Relaxed structures: NbS2

In NbS2, every S atom was replaced by O, Se or Te. Each began in the structure of NbS2, and the atoms and the lattice relaxed within its symmetry.

NbO2 (P63/mmc), relaxed in PBE+D3(BJ):
{"group": "P6_3/mmc", "cell": {"a": 2.963, "c": 9.741}, "sites": [["Nb", "2b", 0, 0, 0.25], ["O", "4f", "1/3", "2/3", 0.1293]]}

NbSe2 (P63/mmc), held on the lattice of NbS2, relaxed in PBE+D3(BJ):
{"group": "P6_3/mmc", "cell": {"a": 3.304, "c": 11.523}, "sites": [["Nb", "2b", 0, 0, 0.25], ["Se", "4f", "1/3", "2/3", 0.1034]]}
